Relaxed structures: MnAu2Al

Films of MnAu2Al with (110) faces were cut to different thicknesses. Each has the bulk's composition, and bare surfaces. The in-plane lattice was held at the bulk's, and all atoms relaxed.

The (110) surface of MnAu2Al (Fm-3m), 4.5 Å film, spin-polarized, relaxed in PBE (Quantum ESPRESSO):
8
Lattice="4.5172 0 0 0 6.3883 0 0 0 15.2579" pbc="T T F"
Au 0 1.665 6.432
Au 0 4.723 6.432
Mn 2.259 0 6.477
Al 2.259 3.194 6.69
Al 0 0 8.568
Au 2.259 1.529 8.826
Mn 0 3.194 8.781
Au 2.259 4.859 8.826

The (110) surface of MnAu2Al (Fm-3m), 6.8 Å film, spin-polarized, relaxed in PBE (Quantum ESPRESSO):
12
Lattice="4.5172 0 0 0 6.3883 0 0 0 17.5159" pbc="T T F"
Mn 2.259 0 6.397
Au 0 1.594 6.49
Au 0 4.794 6.49
Al 2.259 3.194 6.564
Al 0 0 8.758
Au 2.259 1.553 8.758
Mn 0 3.194 8.758
Au 2.259 4.835 8.758
Au 0 1.594 11.026
Al 2.259 3.194 10.951
Au 0 4.794 11.026
Mn 2.259 0 11.118

The (110) surface of MnAu2Al (Fm-3m), 9.0 Å film, spin-polarized, relaxed in PBE (Quantum ESPRESSO):
16
Lattice="4.5172 0 0 0 6.3883 0 0 0 19.7738" pbc="T T F"
Au 0 1.604 6.437
Au 0 4.784 6.437
Mn 2.259 0 6.456
Al 2.259 3.194 6.589
Al 0 0 8.651
Mn 0 3.194 8.665
Au 2.259 1.579 8.839
Au 2.259 4.809 8.839
Au 0 1.615 10.935
Au 0 4.773 10.935
Mn 2.259 0 11.108
Al 2.259 3.194 11.123
Al 0 0 13.185
Au 2.259 1.59 13.337
Mn 0 3.194 13.318
Au 2.259 4.798 13.337
